Tetragonal IrPtNi3Al5 from first principles

The starting structure is that of NiAl (Pm-3m), with 1/5 of the Ni replaced by Ir and 1/5 of the Ni replaced by Pt in one ordered arrangement.

How was it computed?
r2SCAN: meta-GGA DFT (our DFT code), gave the structure
PBEsol: plane-wave DFT (our DFT code), relaxed for itself
SevenNet-0: machine-learned potential, relaxed for itself

Computing times, on virtual CPUs of a shared AMD EPYC server
Method | k-points | One run
r2SCAN (our DFT code) | 11×11×2 | 69 s on 1 CPU
r2SCAN (VASP) | 11×11×2 | not given
PBEsol (our DFT code) | 11×11×2 | 39 s on 1 CPU
r2SCAN (our DFT code, second run) | 11×11×2 | 50 s on 1 CPU
HSE06 (our DFT code) | 10×10×2 | 1.7 min on 4 CPUs
HSEsol (our DFT code) | 10×10×2 | 96 s on 4 CPUs
SevenNet-0 | n/a | under 1 s on 1 CPU
One run is the wall time to compute the 10-atom cell from scratch, at fixed geometry with those k-points, plus any analysis of its bands, orbitals and charges, which differs between methods.

The properties listed below are for a state with no moment on Ni. The density of states is a broadened average over interpolated bands, and can be 20% or more from the value at the Fermi level itself.

Where are the atoms?
data_IrPtNi3Al5
_symmetry_space_group_name_H-M 'P4mm'
_symmetry_Int_Tables_number 99
_cell_length_a 2.911
_cell_length_b 2.911
_cell_length_c 14.911
_cell_angle_alpha 90
_cell_angle_beta 90
_cell_angle_gamma 90
loop_
_atom_site_label
_atom_site_fract_x
_atom_site_fract_y
_atom_site_fract_z
Al1 0.5 0.5 0.106
Al2 0.5 0.5 0.3161
Al3 0.5 0.5 0.5047
Al4 0.5 0.5 0.6928
Al5 0.5 0.5 0.8806
Ni1 0 0 0.411
Ni2 0 0 0.5982
Ni3 0 0 0.7867
Ir1 0 0 0.2109
Pt1 0 0 0.9931

What is known of its stability?
At 0 K, PBEsol finds no imaginary vibration at the zone centre, though SevenNet-0 finds it unstable, with imaginary vibration at the zone centre (down to 26i cm⁻¹).

What does the calculation predict?
Property | r2SCAN | PBEsol | SevenNet-0
Formation energy (eV/atom) | −0.805 | −0.772 | −0.781
Volume per atom (Å³) | 12.63 | 12.59 | 12.96
Bulk modulus (GPa) | n/a | 193 | n/a
Density of states at E_F (states/eV per atom) | 0.33 | 0.34 | n/a

It has no band gap in r2SCAN. It has none in HSE06 or HSEsol either.